Relaxed structures: Ge7Si

In Ge7Si, one Ge atom in 28 (site 2 of 3) was replaced by As or Sb. All runs used one cell of 32 atoms, in which the atoms and the lattice relaxed.

Ge7Si (R3), relaxed in PBEsol (GPAW):
{"group": "R3", "cell": {"a": 9.744, "c": 6.0}, "sites": [["Ge", "3a", 0, 0, 0.803], ["Ge", "9b", 0.0266, 0.7664, 0.2629], ["Ge", "9b", 0.0994, 0.4001, 0.4022], ["Si", "3a", 0, 0, 0.2018]]}

As substituting for Ge (site 2 of 3) in Ge7Si (R3), 1 in 28, relaxed in PBEsol (GPAW):
{"group": "R3", "cell": {"a": 9.755, "c": 24.046}, "sites": [["As", "3a", 0, 0, 0.0518], ["Ge", "3a", 0, 0, 0.2984], ["Ge", "3a", 0, 0, 0.5477], ["Ge", "3a", 0, 0, 0.7999], ["Ge", "9b", 0.0334, 0.2664, 0.8163], ["Ge", "9b", 0.0338, 0.2659, 0.5655], ["Ge", "9b", 0.0342, 0.2666, 0.3144], ["Ge", "9b", 0.0345, 0.2729, 0.0656], ["Ge", "9b", 0.098, 0.6912, 0.1011], ["Ge", "9b", 0.0997, 0.6929, 0.8515], ["Ge", "9b", 0.1, 0.6934, 0.6017], ["Ge", "9b", 0.1009, 0.6933, 0.3512], ["Si", "3a", 0, 0, 0.1991], ["Si", "3a", 0, 0, 0.4481], ["Si", "3a", 0, 0, 0.7003], ["Si", "3a", 0, 0, 0.9522]]}

Sb substituting for Ge (site 2 of 3) in Ge7Si (R3), 1 in 28, relaxed in PBEsol (GPAW):
{"group": "R3", "cell": {"a": 9.81, "c": 24.073}, "sites": [["Ge", "3a", 0, 0, 0.1993], ["Ge", "3a", 0, 0, 0.4516], ["Ge", "3a", 0, 0, 0.704], ["Ge", "9b", 0.0206, 0.7637, 0.565], ["Ge", "9b", 0.0223, 0.7646, 0.3152], ["Ge", "9b", 0.025, 0.7654, 0.0655], ["Ge", "9b", 0.0275, 0.7671, 0.816], ["Ge", "9b", 0.0847, 0.3778, 0.5999], ["Ge", "9b", 0.1002, 0.4022, 0.8492], ["Ge", "9b", 0.1032, 0.4006, 0.1003], ["Ge", "9b", 0.1066, 0.3989, 0.3526], ["Sb", "3a", 0, 0, 0.9461], ["Si", "3a", 0, 0, 0.054], ["Si", "3a", 0, 0, 0.2993], ["Si", "3a", 0, 0, 0.5511], ["Si", "3a", 0, 0, 0.8037]]}
